Relaxed structures: In4NAs3

In In4NAs3, one As atom in 12 (site 1 of 2) was replaced by P, S or Ge. All runs used one cell of 32 atoms, in which the atoms and the lattice relaxed.

In4NAs3 (Amm2), relaxed in r2SCAN:
{"group": "Amm2", "cell": {"a": 4.11, "b": 8.28, "c": 11.675}, "sites": [["As", "2b", 0.5, 0, 0.4965], ["As", "4d", 0, 0.2445, 0.2509], ["In", "2a", 0, 0, 0.0991], ["In", "2a", 0, 0, 0.628], ["In", "4e", 0.5, 0.2206, 0.8882], ["N", "2b", 0.5, 0, 0.9983]]}

In4NAs3 (Amm2), relaxed in HSE06:
{"group": "Amm2", "cell": {"a": 4.106, "b": 8.271, "c": 11.664}, "sites": [["As", "2b", 0.5, 0, 0.4961], ["As", "4d", 0, 0.2453, 0.2509], ["In", "2a", 0, 0, 0.1], ["In", "2a", 0, 0, 0.6273], ["In", "4e", 0.5, 0.2202, 0.8883], ["N", "2b", 0.5, 0, 0.9983]]}

P substituting for As (site 1 of 2) in In4NAs3 (Amm2), 1 in 12, relaxed in r2SCAN:
32
Lattice="0 -8.2656 0.0081 8.2013 -4.1385 5.8252 -8.2013 4.127 5.8171" pbc="T T T"
In 0 -8.226 1.209
In 0 -4.171 1.52
As 4.103 -10.289 2.932
P 0 -6.228 2.923
As 4.108 -6.243 2.929
As -4.103 -2.023 2.924
As 0 -2.028 2.918
As -4.108 2.023 2.921
In 6.151 -10.582 4.536
In -2.012 -5.967 4.478
In 2.012 -5.967 4.478
In 6.158 -5.957 4.546
In -6.151 -2.316 4.528
In -2.047 -2.319 4.52
In 2.047 -2.319 4.52
In -6.158 2.309 4.538
As 2.04 -8.264 5.769
As 6.157 -8.275 5.8
N -2.036 -4.151 5.79
N 2.036 -4.151 5.79
N -6.155 -4.129 5.827
N 6.155 -4.129 5.827
As -6.157 -0.009 5.792
As -2.04 0.002 5.761
In -4.088 -4.142 6.977
In 0 -4.145 6.973
In 4.088 -4.142 6.977
In 4.087 -8.272 7.31
In -4.087 -0.006 7.302
In 0 -0.011 7.312
As 0 -2.123 8.748
As 0 -6.161 8.75

P substituting for As (site 1 of 2) in In4NAs3 (Amm2), 1 in 12, relaxed in PBEsol:
32
Lattice="0 -8.2389 0.0143 8.1539 -4.1296 5.8122 -8.1539 4.1093 5.7979" pbc="T T T"
In 0 -8.195 1.19
In 0 -4.159 1.538
As 4.079 -10.236 2.932
P 0 -6.223 2.917
As 4.087 -6.243 2.925
As -4.079 -1.997 2.918
As 0 -2.004 2.911
As -4.087 1.996 2.91
In 6.115 -10.556 4.535
In -1.999 -5.951 4.469
In 1.999 -5.951 4.469
In 6.124 -5.938 4.542
In -6.115 -2.318 4.521
In -2.035 -2.321 4.513
In 2.035 -2.321 4.513
In -6.124 2.301 4.528
As -2.027 -0.003 5.747
As 6.12 -8.252 5.793
As 2.027 -8.241 5.761
N -6.12 -4.119 5.814
N -2.024 -4.145 5.773
N 2.024 -4.146 5.773
N 6.12 -4.119 5.814
As -6.12 -0.013 5.778
In -4.062 -4.133 6.933
In 0 -4.138 6.929
In 4.062 -4.133 6.933
In 4.061 -8.251 7.318
In -4.061 -0.012 7.304
In 0 -0.017 7.314
As 0 -6.127 8.732
As 0 -2.141 8.723

P substituting for As (site 1 of 2) in In4NAs3 (Amm2), 1 in 12, relaxed in HSE06:
32
Lattice="0 -8.2562 0.0065 8.1953 -4.1327 5.8199 -8.1953 4.1235 5.8134" pbc="T T T"
In 0 -8.217 1.215
In 0 -4.168 1.513
As 4.1 -10.282 2.928
P 0 -6.218 2.92
As 4.105 -6.231 2.926
As -4.1 -2.026 2.921
As 0 -2.031 2.915
As -4.105 2.026 2.919
In 6.147 -10.571 4.53
In -2.009 -5.956 4.474
In 2.009 -5.956 4.474
In 6.154 -5.947 4.542
In -6.147 -2.315 4.524
In -2.045 -2.317 4.516
In 2.045 -2.317 4.516
In -6.154 2.309 4.536
As 2.038 -8.253 5.76
As 6.152 -8.265 5.792
N -6.149 -4.123 5.82
N -2.034 -4.145 5.784
N 2.034 -4.145 5.784
N 6.149 -4.123 5.82
As -6.152 -0.009 5.785
As -2.038 0.003 5.753
In -4.085 -4.136 6.979
In 0 -4.139 6.974
In 4.085 -4.136 6.979
In 4.083 -8.26 7.296
In -4.083 -0.004 7.29
In 0 -0.009 7.3
As 0 -6.158 8.742
As 0 -2.114 8.741

S substituting for As (site 1 of 2) in In4NAs3 (Amm2), 1 in 12, relaxed in r2SCAN:
32
Lattice="0 -8.2396 -0.0289 8.2286 -4.0994 5.8316 -8.2286 4.1403 5.8605" pbc="T T T"
In 0 -0.058 1.069
In 0 -4.103 1.49
As 4.127 -10.228 2.903
S 0 -6.195 2.936
As 4.104 -6.215 2.91
As -4.127 -1.988 2.932
As -4.104 2.025 2.939
As 0 -1.99 2.95
In 6.181 -10.534 4.491
In -2.074 -5.905 4.531
In 2.074 -5.905 4.531
In 6.168 -5.949 4.53
In -6.181 -2.294 4.52
In -2.075 -2.274 4.52
In 2.075 -2.274 4.52
In -6.168 2.29 4.559
As 6.163 -8.26 5.817
As 2.02 -8.21 5.768
N -6.183 -4.108 5.817
N -2.034 -4.095 5.794
N 2.034 -4.095 5.794
N 6.183 -4.108 5.817
As -6.163 -0.021 5.846
As -2.02 0.029 5.797
In -4.122 -4.093 6.963
In 0 -4.083 6.962
In 4.122 -4.093 6.963
In 4.078 -8.189 7.31
In -4.078 0.05 7.339
In 0 -8.208 7.351
As 0 -6.082 8.763
As 0 -2.098 8.789

S substituting for As (site 1 of 2) in In4NAs3 (Amm2), 1 in 12, relaxed in PBEsol:
32
Lattice="0 -8.2057 -0.0275 8.1899 -4.0834 5.8151 -8.1899 4.1223 5.8427" pbc="T T T"
In 0 -0.054 1.065
In 0 -4.09 1.492
As 4.11 -10.17 2.897
S 0 -6.18 2.925
As 4.089 -6.198 2.9
As -4.11 -1.965 2.924
As 0 -1.977 2.944
As -4.089 2.007 2.928
In 6.151 -10.497 4.482
In -2.061 -5.884 4.511
In 2.061 -5.884 4.511
In 6.138 -5.925 4.524
In -6.151 -2.291 4.509
In -2.067 -2.267 4.507
In 2.067 -2.267 4.507
In -6.138 2.281 4.551
As 2.005 -8.178 5.755
As 6.13 -8.23 5.801
N -6.15 -4.092 5.804
N -2.024 -4.081 5.776
N 2.024 -4.081 5.776
N 6.15 -4.092 5.804
As -6.13 -0.024 5.829
As -2.005 0.027 5.782
In -4.097 -4.076 6.927
In 0 -4.066 6.927
In 4.097 -4.076 6.927
In 0 -8.174 7.348
In 4.055 -8.152 7.299
In -4.055 0.054 7.327
As 0 -6.042 8.741
As 0 -2.104 8.767

S substituting for As (site 1 of 2) in In4NAs3 (Amm2), 1 in 12, relaxed in HSE06:
32
Lattice="0 -8.2349 -0.0297 8.2212 -4.0965 5.8273 -8.2212 4.1385 5.857" pbc="T T T"
In 0 -0.068 1.061
In 0 -4.104 1.491
As 4.123 -10.225 2.901
S 0 -6.186 2.94
As 4.098 -6.209 2.909
As -4.123 -1.99 2.931
As 0 -1.99 2.948
As -4.098 2.026 2.939
In 6.176 -10.531 4.489
In -2.07 -5.897 4.53
In 2.07 -5.897 4.53
In 6.162 -5.943 4.525
In -6.176 -2.296 4.519
In -2.073 -2.274 4.519
In 2.073 -2.274 4.519
In -6.162 2.292 4.555
As 6.159 -8.254 5.811
As 2.019 -8.203 5.763
N -6.181 -4.106 5.811
N -2.032 -4.091 5.788
N 2.032 -4.091 5.788
N 6.181 -4.106 5.811
As -6.159 -0.019 5.84
As -2.019 0.032 5.793
In -4.12 -4.091 6.961
In 0 -4.079 6.957
In 4.12 -4.091 6.961
In 0 -8.202 7.344
In 4.076 -8.184 7.303
In -4.076 0.05 7.332
As 0 -6.079 8.756
As 0 -2.094 8.783

Ge substituting for As (site 1 of 2) in In4NAs3 (Amm2), 1 in 12, relaxed in r2SCAN:
32
Lattice="0 -8.2916 -0.035 8.2019 -4.1209 5.8265 -8.2019 4.1707 5.8615" pbc="T T T"
In 0 -8.234 1.133
In 0 -4.118 1.46
As 4.091 -10.324 2.882
As 4.08 -6.274 2.914
Ge 0 -6.243 2.895
As -4.091 -2.032 2.917
As 0 -2.02 2.928
As -4.08 2.018 2.949
In 6.144 -10.601 4.483
In -2.009 -5.911 4.521
In 2.009 -5.911 4.521
In 6.137 -5.938 4.511
In -6.144 -2.309 4.518
In -2.047 -2.299 4.537
In 2.047 -2.299 4.537
In -6.137 2.353 4.546
As 6.145 -8.279 5.747
As 2.061 -8.266 5.753
N -6.131 -4.133 5.799
N -2.062 -4.11 5.838
N 2.062 -4.11 5.838
N 6.131 -4.133 5.799
As -6.145 0.013 5.782
As -2.061 0.025 5.788
In -4.104 -4.12 6.986
In 0 -4.117 7.004
In 4.104 -4.12 6.986
In 4.106 -8.272 7.311
In -4.106 0.02 7.346
In 0 0.024 7.32
As 0 -6.162 8.745
As 0 -2.085 8.778

Ge substituting for As (site 1 of 2) in In4NAs3 (Amm2), 1 in 12, relaxed in PBEsol:
32
Lattice="0 -8.2636 -0.0474 8.1489 -4.0982 5.8063 -8.1489 4.1654 5.8536" pbc="T T T"
In 0 -8.213 1.081
In 0 -4.096 1.475
As 4.066 -10.273 2.858
Ge 0 -6.251 2.87
As 4.043 -6.271 2.902
As -4.066 -2.009 2.905
As 0 -1.986 2.918
As -4.043 1.993 2.95
In 6.107 -10.561 4.457
In -1.99 -5.868 4.509
In 1.99 -5.868 4.509
In 6.095 -5.911 4.494
In -6.107 -2.297 4.504
In -2.035 -2.279 4.525
In 2.035 -2.279 4.525
In -6.095 2.353 4.541
As 2.048 -8.224 5.723
As 6.106 -8.248 5.725
N -6.096 -4.114 5.776
N -2.047 -4.08 5.819
N 2.047 -4.08 5.819
N 6.096 -4.114 5.776
As -6.106 0.015 5.773
As -2.048 0.04 5.77
In -4.082 -4.096 6.942
In 4.082 -4.096 6.942
In 0 -4.088 6.96
In 4.077 -8.235 7.3
In -4.077 0.028 7.347
In 0 0.033 7.318
As 0 -6.116 8.71
As 0 -2.084 8.756

Ge substituting for As (site 1 of 2) in In4NAs3 (Amm2), 1 in 12, relaxed in HSE06:
32
Lattice="0 -8.2766 -0.0361 8.2011 -4.1127 5.8258 -8.2011 4.1639 5.8619" pbc="T T T"
In 0 -8.22 1.131
In 0 -4.108 1.444
As 4.09 -10.309 2.88
As 4.081 -6.26 2.915
Ge 0 -6.231 2.906
As -4.09 -2.032 2.916
As 0 -2.025 2.932
As -4.081 2.017 2.951
In 6.142 -10.584 4.479
In -2.016 -5.893 4.523
In 2.016 -5.893 4.523
In 6.137 -5.926 4.509
In -6.142 -2.307 4.515
In -2.05 -2.295 4.538
In 2.05 -2.295 4.538
In -6.137 2.351 4.545
As 6.141 -8.266 5.745
As 2.06 -8.249 5.75
N -6.129 -4.125 5.794
N -2.064 -4.098 5.838
N 2.064 -4.098 5.838
N 6.129 -4.125 5.794
As -6.141 0.011 5.781
As -2.06 0.028 5.787
In -4.105 -4.111 6.99
In 0 -4.107 7.01
In 4.105 -4.111 6.99
In 4.103 -8.258 7.306
In -4.103 0.019 7.342
In 0 0.024 7.315
As 0 -6.154 8.745
As 0 -2.077 8.779
